Trigonal Hf4TiS4Se6 from first principles

The starting structure is that of HfSe2 (P-3m1), with 2/5 of the Se replaced by S and 1/5 of the Hf replaced by Ti in one ordered arrangement.

We optimised the atoms and lattice with plane-wave rev-vdW-DF2 in VASP, keeping the symmetry. We then ran the hybrid HSE06 (VASP) on the result. For comparison we relaxed it with r2SCAN+rVV10 (VASP).

Computing times, on virtual CPUs of a shared Intel Xeon server
Method | k-points | One run
rev-vdW-DF2 (VASP) | 10×10×1 | 4.1 min on 16 CPUs
r2SCAN+rVV10 (VASP) | 10×10×1 | 3.9 min on 8 CPUs
HSE06 (VASP) | 10×10×1 | 25 min on 16 CPUs
One run is the wall time to compute the 15-atom cell from scratch, at fixed geometry with those k-points, plus any analysis of its bands, orbitals and charges, which differs between methods. HSE06 (VASP) takes its exact exchange from every second k-point along each axis.

The formation energy's elemental references include the S8 molecule.

data_Hf4TiS4Se6
_symmetry_space_group_name_H-M 'P3m1'
_symmetry_Int_Tables_number 156
_cell_length_a 3.646
_cell_length_b 3.646
_cell_length_c 30.049
_cell_angle_alpha 90
_cell_angle_beta 90
_cell_angle_gamma 120
loop_
_atom_site_label
_atom_site_fract_x
_atom_site_fract_y
_atom_site_fract_z
S1 0.3333 0.6667 0.0508
S2 0.6667 0.3333 0.5539
S3 0.6667 0.3333 0.7472
S4 0.3333 0.6667 0.6497
Ti1 0 0 0.1989
Se1 0.6667 0.3333 0.1491
Se2 0.6667 0.3333 0.3474
Se3 0.3333 0.6667 0.2488
Se4 0.3333 0.6667 0.4552
Se5 0.6667 0.3333 0.949
Se6 0.3333 0.6667 0.8489
Hf1 0 0 0.0037
Hf2 0 0 0.4013
Hf3 0 0 0.6019
Hf4 0 0 0.7943

Ti has 6 Se at 2.58 Å.

Band gap (eV): rev-vdW-DF2 gives 0.00, HSE06 gives 0.55, r2SCAN+rVV10 gives 0.17
Formation energy (eV/atom): r2SCAN+rVV10 gives −1.631
Volume per atom (Å³): rev-vdW-DF2 gives 23.06, r2SCAN+rVV10 gives 23.42

It has no band gap in rev-vdW-DF2.